Relaxed structures: SeP2O6F2

In SeP2O6F2, a fraction x of the P atoms was replaced by As. Every composition used one cell of 11 atoms with 2 of these sites, and the atoms and the lattice relaxed.

SeP2O6F2 (P-3), relaxed in BEEF-vdW (VASP):
{"group": "P-3", "cell": {"a": 4.997, "c": 6.977}, "sites": [["F", "2d", "1/3", "2/3", 0.4538], ["O", "6g", 0.0551, 0.3549, 0.173], ["P", "2d", "1/3", "2/3", 0.2296], ["Se", "1a", 0, 0, 0]]}

SeP2O6F2 (P-3), relaxed in LDA (SIESTA):
{"group": "P-3", "cell": {"a": 4.813, "c": 6.64}, "sites": [["F", "2d", "1/3", "2/3", 0.4748], ["O", "6g", 0.0266, 0.3554, 0.1811], ["P", "2d", "1/3", "2/3", 0.2395], ["Se", "1a", 0, 0, 0]]}

SeAsPO6F2 (P3), relaxed in rVV10 (our DFT code):
{"group": "P3", "cell": {"a": 5.067, "c": 6.874}, "sites": [["As", "1b", "1/3", "2/3", 0.2326], ["F", "1b", "1/3", "2/3", 0.4841], ["F", "1c", "2/3", "1/3", 0.5358], ["O", "3d", 0.0205, 0.3247, 0.1738], ["O", "3d", 0.3636, 0.3158, 0.8228], ["P", "1c", "2/3", "1/3", 0.7651], ["Se", "1a", 0, 0, 0.9925]]}

SeAsPO6F2 (P3), relaxed in r2SCAN+D3(BJ) (our DFT code):
{"group": "P3", "cell": {"a": 5.002, "c": 6.826}, "sites": [["As", "1b", "1/3", "2/3", 0.2291], ["F", "1b", "1/3", "2/3", 0.4762], ["F", "1c", "2/3", "1/3", 0.5412], ["O", "3d", 0.0268, 0.3247, 0.1712], ["O", "3d", 0.3646, 0.3166, 0.8262], ["P", "1c", "2/3", "1/3", 0.7679], ["Se", "1a", 0, 0, 0.9932]]}

SeAsPO6F2 (P3), relaxed in BEEF-vdW (VASP):
{"group": "P3", "cell": {"a": 5.108, "c": 7.041}, "sites": [["As", "1b", "1/3", "2/3", 0.2261], ["F", "1b", "1/3", "2/3", 0.4719], ["F", "1c", "2/3", "1/3", 0.5483], ["O", "3d", 0.0278, 0.3238, 0.1692], ["O", "3d", 0.3647, 0.3085, 0.8274], ["P", "1c", "2/3", "1/3", 0.7714], ["Se", "1a", 0, 0, 0.9925]]}

SeAsPO6F2 (P3), relaxed in LDA (SIESTA):
{"group": "P3", "cell": {"a": 4.915, "c": 6.722}, "sites": [["As", "1b", "1/3", "2/3", 0.235], ["F", "1b", "1/3", "2/3", 0.4915], ["F", "1c", "2/3", "1/3", 0.5296], ["O", "3d", 0.3243, 0.0001, 0.1764], ["O", "3d", 0.3657, 0.3373, 0.8206], ["P", "1c", "2/3", "1/3", 0.763], ["Se", "1a", 0, 0, 0.9901]]}

SeAs2O6F2 (P-3), relaxed in rVV10 (our DFT code) (doubtful: two programs disagree under rVV10):
{"group": "P-3", "cell": {"a": 5.144, "c": 6.956}, "sites": [["As", "2d", "1/3", "2/3", 0.2332], ["F", "2d", "1/3", "2/3", 0.4828], ["O", "6g", 0.0208, 0.3331, 0.1745], ["Se", "1a", 0, 0, 0]]}

SeAs2O6F2 (P-3), relaxed in r2SCAN+D3(BJ) (our DFT code) (doubtful: two programs disagree under rVV10):
{"group": "P-3", "cell": {"a": 5.07, "c": 6.916}, "sites": [["As", "2d", "1/3", "2/3", 0.2303], ["F", "2d", "1/3", "2/3", 0.4753], ["O", "6g", 0.0254, 0.3341, 0.1718], ["Se", "1a", 0, 0, 0]]}

SeAs2O6F2 (P-3), relaxed in BEEF-vdW (VASP):
{"group": "P-3", "cell": {"a": 5.195, "c": 7.146}, "sites": [["As", "2d", "1/3", "2/3", 0.2266], ["F", "2d", "1/3", "2/3", 0.4698], ["O", "6g", 0.0284, 0.3327, 0.1697], ["Se", "1a", 0, 0, 0]]}

SeAs2O6F2 (P-3), relaxed in LDA (SIESTA):
{"group": "P-3", "cell": {"a": 5.004, "c": 6.812}, "sites": [["As", "2d", "1/3", "2/3", 0.235], ["F", "2d", "1/3", "2/3", 0.4891], ["O", "6g", 0.0017, 0.334, 0.1765], ["Se", "1a", 0, 0, 0]]}
